Relaxed structures: TaMoCo2

In TaMoCo2, every Ta atom was replaced by Al, Ti, Nb or W. Each began in the structure of TaMoCo2, and the atoms and the lattice relaxed within its symmetry.

WMoCo2 (Cmmm), held on the lattice of TaMoCo2, spin-polarized, relaxed in PBEsol (Quantum ESPRESSO):
{"group": "Cmmm", "cell": {"a": 5.34, "b": 7.252, "c": 2.688}, "sites": [["Co", "4e", 0.25, 0.25, 0], ["Mo", "2c", 0, 0.5, 0.5], ["W", "2d", 0, 0, 0.5]]}
